Relaxed structures: Sc2PBi

One point defect at a time was put into Sc2PBi: P vacancy; H interstitial; O interstitial. The perfect cell has 28 atoms. Its lattice was held, and the atoms relaxed.

Sc2PBi (R-3m), relaxed in PBEsol:
{"group": "R-3m", "cell": {"a": 3.8, "c": 20.84}, "sites": [["Bi", "3a", 0, 0, 0], ["P", "3b", 0, 0, 0.5], ["Sc", "6c", 0, 0, 0.2341]]}

Sc2PBi (R-3m), relaxed in r2SCAN+D3(BJ)-ATM:
{"group": "R-3m", "cell": {"a": 3.908, "c": 20.188}, "sites": [["Bi", "3a", 0, 0, 0], ["P", "3b", 0, 0, 0.5], ["Sc", "6c", 0, 0, 0.2374]]}

A neutral P vacancy in Sc2PBi (R-3m), 28-atom cell, relaxed in r2SCAN:
{"group": "R-3", "cell": {"a": 10.394, "c": 20.262}, "sites": [["Bi", "3a", 0, 0, 0], ["Bi", "18f", 0.0489, 0.2347, 0.6649], ["P", "18f", 0.0473, 0.2383, 0.1663], ["Sc", "6c", 0, 0, 0.2363], ["Sc", "18f", 0.0449, 0.2376, 0.9045], ["Sc", "18f", 0.0518, 0.2519, 0.4269]]}

A neutral P vacancy in Sc2PBi (R-3m), 28-atom cell, relaxed in PBEsol:
{"group": "R-3", "cell": {"a": 10.053, "c": 20.84}, "sites": [["Bi", "3b", 0, 0, 0.5], ["Bi", "18f", 0.0492, 0.8149, 0.1661], ["P", "18f", 0.0471, 0.8081, 0.6661], ["Sc", "6c", 0, 0, 0.2679], ["Sc", "18f", 0.0446, 0.807, 0.4009], ["Sc", "18f", 0.0515, 0.8033, 0.9308]]}

A neutral P vacancy in Sc2PBi (R-3m), 28-atom cell, relaxed in r2SCAN+D3(BJ)-ATM:
{"group": "R-3", "cell": {"a": 10.34, "c": 20.188}, "sites": [["Bi", "3b", 0, 0, 0.5], ["Bi", "18f", 0.0487, 0.814, 0.1651], ["P", "18f", 0.0473, 0.8088, 0.6663], ["Sc", "6c", 0, 0, 0.2637], ["Sc", "18f", 0.0449, 0.8073, 0.4045], ["Sc", "18f", 0.0516, 0.801, 0.9272]]}

A neutral H interstitial in Sc2PBi (R-3m), 28-atom cell, relaxed in r2SCAN:
{"group": "R3", "cell": {"a": 10.394, "c": 20.262}, "sites": [["Bi", "3a", 0, 0, 0.4316], ["Bi", "9b", 0.0497, 0.2406, 0.1044], ["Bi", "9b", 0.1439, 0.7174, 0.4358], ["H", "3a", 0, 0, 0.5661], ["P", "3a", 0, 0, 0.9369], ["P", "9b", 0.0513, 0.2514, 0.6052], ["P", "9b", 0.1388, 0.7108, 0.9354], ["Sc", "3a", 0, 0, 0.1985], ["Sc", "3a", 0, 0, 0.6684], ["Sc", "9b", 0.045, 0.237, 0.3389], ["Sc", "9b", 0.0511, 0.2373, 0.8652], ["Sc", "9b", 0.1434, 0.7139, 0.675], ["Sc", "9b", 0.1548, 0.7108, 0.2015]]}

A neutral H interstitial in Sc2PBi (R-3m), 28-atom cell, relaxed in PBEsol:
{"group": "R3", "cell": {"a": 10.053, "c": 20.84}, "sites": [["Bi", "3a", 0, 0, 0.143], ["Bi", "9b", 0.0498, 0.8111, 0.8071], ["Bi", "9b", 0.1413, 0.4253, 0.1391], ["H", "3a", 0, 0, 0.0112], ["P", "3a", 0, 0, 0.6391], ["P", "9b", 0.0449, 0.8064, 0.308], ["P", "9b", 0.1346, 0.4168, 0.6377], ["Sc", "3a", 0, 0, 0.3751], ["Sc", "3a", 0, 0, 0.9108], ["Sc", "9b", 0.0454, 0.82, 0.0386], ["Sc", "9b", 0.0462, 0.8088, 0.5712], ["Sc", "9b", 0.1425, 0.4305, 0.9071], ["Sc", "9b", 0.146, 0.4295, 0.3743]]}

A neutral H interstitial in Sc2PBi (R-3m), 28-atom cell, relaxed in r2SCAN+D3(BJ)-ATM:
{"group": "R3", "cell": {"a": 10.34, "c": 20.188}, "sites": [["Bi", "3a", 0, 0, 0.2974], ["Bi", "9b", 0.0507, 0.8106, 0.9599], ["Bi", "9b", 0.1423, 0.4259, 0.2913], ["H", "3a", 0, 0, 0.1631], ["P", "3a", 0, 0, 0.7921], ["P", "9b", 0.0441, 0.8055, 0.4604], ["P", "9b", 0.1335, 0.4155, 0.7905], ["Sc", "3a", 0, 0, 0.0605], ["Sc", "3a", 0, 0, 0.5306], ["Sc", "9b", 0.0442, 0.8212, 0.1943], ["Sc", "9b", 0.0471, 0.81, 0.7207], ["Sc", "9b", 0.1413, 0.4297, 0.0569], ["Sc", "9b", 0.1471, 0.4294, 0.5304]]}

A neutral O interstitial in Sc2PBi (R-3m), 28-atom cell, relaxed in r2SCAN:
{"group": "P-1", "cell": {"a": 9.035, "b": 9.035, "c": 9.035, "alpha": 70.23, "beta": 70.23, "gamma": 70.23}, "sites": [["Bi", "1e", 0.5, 0.5, 0], ["Bi", "2i", 0.0662, 0.6414, 0.2867], ["Bi", "2i", 0.2661, 0.9075, 0.8253], ["Bi", "2i", 0.3699, 0.2067, 0.4195], ["O", "1a", 0, 0, 0], ["P", "1b", 0, 0, 0.5], ["P", "2i", 0.1339, 0.2846, 0.0675], ["P", "2i", 0.2862, 0.5691, 0.6398], ["P", "2i", 0.4229, 0.8548, 0.208], ["Sc", "2i", 0.0238, 0.3075, 0.3789], ["Sc", "2i", 0.1025, 0.9774, 0.1755], ["Sc", "2i", 0.1705, 0.5855, 0.9521], ["Sc", "2i", 0.2689, 0.2652, 0.7546], ["Sc", "2i", 0.3019, 0.8769, 0.5027], ["Sc", "2i", 0.4042, 0.5467, 0.3329], ["Sc", "2i", 0.4302, 0.166, 0.0874]]}

A neutral O interstitial in Sc2PBi (R-3m), 28-atom cell, relaxed in PBEsol:
{"group": "P-1", "cell": {"a": 9.052, "b": 9.052, "c": 9.052, "alpha": 67.46, "beta": 67.46, "gamma": 67.46}, "sites": [["Bi", "1d", 0.5, 0, 0], ["Bi", "2i", 0.0706, 0.2942, 0.1386], ["Bi", "2i", 0.2123, 0.8603, 0.4363], ["Bi", "2i", 0.3246, 0.3959, 0.7767], ["O", "1h", 0.5, 0.5, 0.5], ["P", "1g", 0, 0.5, 0.5], ["P", "2i", 0.1423, 0.0672, 0.7876], ["P", "2i", 0.2943, 0.646, 0.08], ["P", "2i", 0.4285, 0.2175, 0.3699], ["Sc", "2i", 0.0016, 0.3715, 0.8038], ["Sc", "2i", 0.1212, 0.1959, 0.4824], ["Sc", "2i", 0.162, 0.9513, 0.095], ["Sc", "2i", 0.2649, 0.7647, 0.7716], ["Sc", "2i", 0.3239, 0.5211, 0.3993], ["Sc", "2i", 0.4076, 0.34, 0.0753], ["Sc", "2i", 0.4523, 0.0779, 0.6677]]}

A neutral O interstitial in Sc2PBi (R-3m), 28-atom cell, relaxed in r2SCAN+D3(BJ)-ATM:
{"group": "P-1", "cell": {"a": 8.996, "b": 8.996, "c": 8.996, "alpha": 70.16, "beta": 70.16, "gamma": 70.16}, "sites": [["Bi", "1b", 0, 0, 0.5], ["Bi", "2i", 0.1415, 0.5662, 0.7867], ["Bi", "2i", 0.2934, 0.1304, 0.08], ["Bi", "2i", 0.4076, 0.7657, 0.3259], ["O", "1h", 0.5, 0.5, 0.5], ["P", "1e", 0.5, 0.5, 0], ["P", "2i", 0.0691, 0.7863, 0.1399], ["P", "2i", 0.2154, 0.3663, 0.4324], ["P", "2i", 0.3549, 0.9227, 0.7079], ["Sc", "2i", 0.0466, 0.9042, 0.833], ["Sc", "2i", 0.0855, 0.6706, 0.4521], ["Sc", "2i", 0.1926, 0.4762, 0.121], ["Sc", "2i", 0.2352, 0.2309, 0.7451], ["Sc", "2i", 0.3339, 0.0698, 0.4124], ["Sc", "2i", 0.3767, 0.8022, 0.003], ["Sc", "2i", 0.4773, 0.6029, 0.6766]]}
